Computed properties of YAuCu (I4mm)

This crystal was modelled from YAgCu (I4mm) by replacing Ag by Au.

The geometry is from r2SCAN (our DFT code, 500 eV cutoff) under symmetry constraints. Values from the hybrid HSE06 (our DFT code) follow a separate relaxation.

Computing times, on virtual CPUs of a shared Intel Xeon server
Method | k-points | One run
r2SCAN (our DFT code) | 11×11×11 | 61 s on 1 CPU
r2SCAN-L (VASP) | 11×11×11 | not given
r2SCAN+SOC (our DFT code) | 11×11×11 | 2.5 min on 1 CPU
HSE12s (our DFT code) | 9×9×9 | 81 s on 4 CPUs
HSE06 (our DFT code) | 9×9×9 | 90 s on 4 CPUs
One run is the wall time to compute the 3-atom cell from scratch, at fixed geometry with those k-points, plus any analysis of its bands, orbitals and charges, which differs between methods.

The plasma energy is the unscreened one, from the bands' slopes on the Fermi surface, which was sampled on a fine grid of its own, and not on the k-mesh. It is not the plasmon's energy, which is shifted by transitions between bands. Among metals that have been measured, Drude fits to optical data mostly come within 10% of such values for simple and noble metals. They are up to about 40% lower for transition metals and their compounds, and lower still for strongly correlated ones. The mean over directions is a root mean square. Spin-orbit coupling can matter with Au: in tests on metals with 5d elements, it lowered the plasma energy by 5% typically and 17% at most. The resistivity is only the part that phonons cause in a perfect, ordered crystal, by the Boltzmann equation with harmonic phonons and no thermal expansion. In tests, half of 74 compounds measured 1.1 to 2 times r2SCAN's value, or 1.2 to 2.1 times PBEsol's, in part from their defects. A quarter measured more, carbides often several times as much, and a few about a third less than was computed. Spin-orbit coupling is left out, and can matter with Au: in tests with Ta, W, Re, Ir and Pt, leaving it out put the resistivity 4 to 36% low. The mean over directions is the inverse of the mean conductivity, and is near a polycrystal's value. HSE06 tends to make a metal's bands too wide and its moments too large, so a GGA is often nearer to measurement.

Tetragonal, I4mm (No. 107), with a = 3.619 Å, c = 8.834 Å
Cu 2a (0, 0, 0.667)
Y 2a (0, 0, 0.995)
Au 2a (0, 0, 0.326)

Method | Formation energy (eV/atom) | Volume per atom (Å³) | Resistivity from phonons at 300 K (mean over directions), in μΩ cm | Drude plasma energy (mean over directions), in eV
r2SCAN | −0.553 | 19.29 | 16.8 | 4.79
HSE06 | −0.579 | 19.57 | n/a | n/a

It has no band gap in r2SCAN. It has none in HSE12s or HSE06 either.

At 0 K, r2SCAN finds no imaginary vibration in a supercell of 192 atoms.